Crystal record: MgCdZn2Se4 (P3m1)

MgCdZn2Se4 was derived from MgCdZn2S4 (P3m1; itself made from ZnS by substitution) by replacing S by Se.

Method
The geometry is from PBE (VASP, 520 eV cutoff) under symmetry constraints. Single-point runs followed with the hybrid HSE06@PBE (GPAW). Values from the machine-learned potential SevenNet-l3i5 follow a separate relaxation.

Computing times, on virtual CPUs of a shared server
Method | k-points | One run
PBE (VASP) | 7×7×2 | not given
HSE06@PBE (GPAW) | 4×4×1 | 97 s on 4 CPUs
SevenNet-l3i5 | n/a | under 1 s on 1 CPU
One run is the wall time to compute the 8-atom cell from scratch, at fixed geometry with those k-points, plus any analysis of its bands, orbitals and charges, which differs between methods.

Properties
Property | Method and value
Band gap (eV) | PBE gives 0.90, HSE06@PBE gives 1.75
Formation energy (eV/atom) | PBE gives −0.801, SevenNet-l3i5 gives −0.805
Volume per atom (Å³) | PBE gives 25.99, SevenNet-l3i5 gives 26.11
Bulk modulus (GPa) | SevenNet-l3i5 gives 48
Harmonic-mean electron mass (m_e) | PBE gives 0.101
Harmonic-mean hole mass (m_e) | PBE gives 0.32

In PBE the gap is direct; the valence edge is mainly Se p; the conduction edge is mainly Zn s and Se s.

Stability
At 0 K, SevenNet-l3i5 finds no imaginary vibration in a supercell of 32 atoms.

Structure
data_MgCdZn2Se4
_symmetry_space_group_name_H-M 'P3m1'
_symmetry_Int_Tables_number 156
_cell_length_a 4.18
_cell_length_b 4.18
_cell_length_c 13.738
_cell_angle_alpha 90
_cell_angle_beta 90
_cell_angle_gamma 120
loop_
_atom_site_label
_atom_site_fract_x
_atom_site_fract_y
_atom_site_fract_z
Mg1 0 0 0.4992
Se1 0.6667 0.3333 0.9262
Se2 0.3333 0.6667 0.4354
Se3 0 0 0.6886
Se4 0 0 0.1978
Zn1 0.6667 0.3333 0.7455
Zn2 0.3333 0.6667 0.2544
Cd1 0 0 0.0029

Mg has 4 Se at 2.57 to 2.60 Å; Zn has 4 Se at 2.48 to 2.54 Å; Cd has 4 Se at 2.63 to 2.68 Å.